Relaxed structures from a DFT study of Mn on Zr's site in ZrO2 (P21/c)

They can include metastable forms and reference structures, such as a clean host or a free molecule. Learned potentials proposed many of the starting structures, and made any amorphous part.

A periodic cell (MnO48Zr23, charge +1, net moment 2 μB), relaxed in DD-RSH-CAM:
72
Lattice="6.0144 -5.2253 -5.2696 6.0144 5.2253 -5.2696 3.4302 0 10.5104" pbc="T T T"
O 8.582 0.932 -7.14
Zr 10.237 -0.224 -6.785
Zr 7.384 2.397 -6.385
O 9.037 -1.758 -5.944
O 10.947 1.296 -5.446
O 6.226 -1.194 -5.15
O 11.388 -1.247 -5.119
O 6.189 4.151 -4.976
O 7.677 -3.875 -4.475
O 8.153 1.676 -4.518
Zr 9.809 2.844 -4.181
Zr 9.939 -2.314 -4.14
Zr 6.936 0.231 -3.761
Zr 12.125 0.263 -3.748
O 8.613 -0.978 -3.399
O 5.418 -4.015 -2.849
O 10.54 1.343 -2.802
O 5.405 1.355 -2.775
O 5.785 -1.383 -2.519
O 10.978 -1.328 -2.519
O 5.872 3.908 -2.447
O 7.652 -4.392 -1.923
O 2.571 0.948 -1.886
O 7.729 0.907 -1.883
O 12.889 0.975 -1.915
Zr 4.23 -0.225 -1.548
Zr 9.408 -0.226 -1.54
Zr 14.574 -0.178 -1.509
Zr 6.482 -2.841 -1.155
Zr 6.541 2.351 -1.101
O 3.033 -1.678 -0.751
O 8.189 -1.714 -0.81
O 8.193 3.533 -0.747
O 10.111 1.272 -0.162
O 4.925 1.285 -0.139
O 5.369 -1.275 0.117
O 10.519 -1.266 0.109
O 7.299 -3.557 0.684
O 12.46 1.663 0.722
O 7.278 1.68 0.751
Zr 8.954 -2.381 1.058
Zr 8.961 2.854 1.12
Zr 6.057 0.219 1.502
Zr 11.228 0.231 1.491
O 12.887 -0.976 1.924
O 2.501 -0.939 1.893
O 7.735 -0.936 1.853
Mn 0.892 -0.005 1.858
O 7.761 4.309 1.888
O 9.699 -3.877 2.399
O 9.687 1.34 2.462
O 4.469 1.351 2.451
O 4.882 -1.329 2.746
O 10.072 -1.326 2.729
O 10.082 3.893 2.81
O 6.837 0.946 3.352
Zr 3.394 -0.237 3.747
Zr 8.518 -0.197 3.72
Zr 10.763 -2.813 4.023
Zr 5.645 -2.83 4.153
Zr 5.665 2.396 4.153
O 7.289 -1.631 4.503
O 7.344 3.578 4.511
O 9.175 -3.726 4.929
O 4.101 1.27 5.069
O 9.242 1.353 5.093
O 4.501 -1.274 5.408
O 6.439 1.692 5.986
Zr 8.149 -2.409 6.315
Zr 8.13 2.879 6.351
Zr 5.247 0.228 6.75
O 6.898 -0.943 7.124
